Monoclinic Mn4Co3IrSi4 from first principles

Mn4Co3IrSi4 was derived from MnCoSi (Pnma) by replacing 25% of the Co by Ir in an ordered pattern.

How was it computed?
We optimised the atoms and lattice with plane-wave LDA in VASP, keeping the symmetry. We then ran r2SCAN+rVV10 (VASP) on the result. For comparison we relaxed it with the machine-learned potential PET-OMat-S.

Computing times, on virtual CPUs of a shared server
Method | k-points | One run
LDA (VASP) | 6×9×5 | 3.3 min on 12 CPUs
r2SCAN+rVV10 (VASP) | 6×9×5 | 22 min on 16 CPUs
PET-OMat-S | n/a | under 1 s on 1 CPU
One run is the wall time to compute the 12-atom cell from scratch, at fixed geometry with those k-points, plus any analysis of its bands, orbitals and charges, which differs between methods.

The formation energy's elemental references include antiferromagnetic fcc Mn. The spins were started parallel, and another order may lie lower.

Where are the atoms?
The crystal is monoclinic (Pm). Its primitive cell in POSCAR format:
Mn4Co3IrSi4
1.0
5.5676 0 -0.0323
0 3.6154 0
-0.0381 0 6.8218
Si Mn Ir Co
4 4 1 3
Direct
0.743 0.25 0.6213
0.2436 0.75 0.3603
0.2566 0.25 0.8933
0.7472 0.75 0.1229
0.4735 0.75 0.6985
0.5387 0.25 0.303
0.9629 0.75 0.822
0.026 0.25 0.1803
0.1581 0.25 0.5608
0.8405 0.75 0.4405
0.6545 0.25 0.9401
0.3555 0.75 0.057

What does the calculation predict?
Property | LDA | PET-OMat-S | r2SCAN+rVV10
Formation energy (eV/atom) | −0.417 | −0.482 | n/a
Spin moment per atom (μB) | 0.83 | n/a | 1.22
Volume per atom (Å³) | 11.44 | 12.47 | n/a
Bulk modulus (GPa) | n/a | 158 | n/a

It has no band gap in LDA, and the states at the Fermi level are mainly Mn d and Co d.

What is known of its stability?
At 0 K, PET-OMat-S finds no imaginary vibration in a supercell of 24 atoms. Its LDA energy of mixing from MnCoSi and MnIrSi in the Pnma structure is +14 meV/atom.